Relaxed structures: Hf3ZrS6Se2

In Hf3ZrS6Se2, one S atom in 12 (site 5 of 6) was replaced by As, Br or I. All runs used one cell of 24 atoms, in which the atoms and the lattice relaxed.

As substituting for S (site 5 of 6) in Hf3ZrS6Se2 (Cm), 1 in 12, spin-polarized, relaxed in PBE+D3(BJ) (VASP):
24
Lattice="1.5878 -3.6383 -6.0533 -1.5877 -3.638 6.0532 -10.5563 1.819 -5.9577" pbc="T T T"
Se -8.424 -1.815 -7.566
S -2.94 -1.819 -6.144
Hf -10.527 -1.818 -5.956
S -6.017 -3.632 -5.839
S -9.419 -3.637 -4.572
S -9.415 0 -4.565
Hf -4.855 -1.819 -4.484
Se -0.52 -3.635 -4.441
S -3.73 -3.647 -3.122
S -3.731 0.008 -3.122
S -6.821 -5.457 -2.864
Hf -11.344 -3.637 -2.928
S -6.813 -1.82 -2.87
Hf -11.321 0.001 -2.925
Zr -5.684 -3.638 -1.471
Se -10.01 -1.822 -1.513
Zr -5.686 -0.001 -1.471
As -1.358 -5.458 -1.428
S -1.102 -1.818 -1.372
S -4.539 -1.819 -0.081
Hf -12.113 -1.819 0.097
S -7.606 -3.645 0.214
Se -2.109 -3.641 1.613
Hf -6.467 -1.819 1.561

Br substituting for S (site 5 of 6) in Hf3ZrS6Se2 (Cm), 1 in 12, spin-polarized, relaxed in PBE+D3(BJ) (VASP):
24
Lattice="1.5866 -3.6329 -6.0793 -1.5887 -3.6352 6.0802 -10.6173 1.8148 -6.0001" pbc="T T T"
Se -8.501 -1.833 -7.608
S -2.997 -1.818 -6.166
S -6.069 -3.638 -5.878
Hf -10.558 -1.753 -5.943
Hf -10.556 1.748 -5.943
S -9.489 -3.636 -4.647
S -9.396 -0.002 -4.597
Se -0.497 -3.647 -4.461
Hf -4.934 -1.819 -4.525
S -3.782 -3.629 -3.161
S -3.785 -0.008 -3.161
Hf -11.396 -3.637 -2.955
Hf -11.332 -0.003 -3.007
S -6.869 -5.45 -2.89
S -6.875 -1.82 -2.889
Zr -5.727 -3.634 -1.487
Se -10.091 -1.804 -1.528
Zr -5.729 -0.003 -1.487
Br -1.33 -5.451 -1.428
S -1.101 -1.817 -1.352
S -4.576 -1.818 -0.092
S -7.658 -3.633 0.199
Se -2.084 -3.621 1.619
Hf -6.509 -1.819 1.557

I substituting for S (site 5 of 6) in Hf3ZrS6Se2 (Cm), 1 in 12, spin-polarized, relaxed in PBE+D3(BJ) (VASP):
24
Lattice="1.5881 -3.6419 -6.1017 -1.5904 -3.6455 6.1032 -10.7399 1.8197 -6.0517" pbc="T T T"
Se -8.587 -1.836 -7.658
S -3.089 -1.823 -6.206
Hf -10.63 -1.753 -5.974
Hf -10.628 1.746 -5.973
S -6.153 -3.651 -5.923
S -9.579 -3.646 -4.681
Hf -5.036 -1.823 -4.569
S -9.466 -0.001 -4.63
Se -0.452 -3.656 -4.463
S -3.874 -3.631 -3.204
S -3.879 -0.014 -3.205
Hf -11.485 -3.648 -2.983
Hf -11.403 -0.004 -3.041
S -6.945 -5.464 -2.92
S -6.963 -1.825 -2.916
Se -10.18 -1.81 -1.554
I -1.498 -5.466 -1.473
Zr -5.812 -3.642 -1.514
Zr -5.815 -0.004 -1.515
S -1.05 -1.822 -1.339
S -4.66 -1.822 -0.115
S -7.745 -3.638 0.177
Hf -6.594 -1.823 1.537
Se -2.041 -3.632 1.639
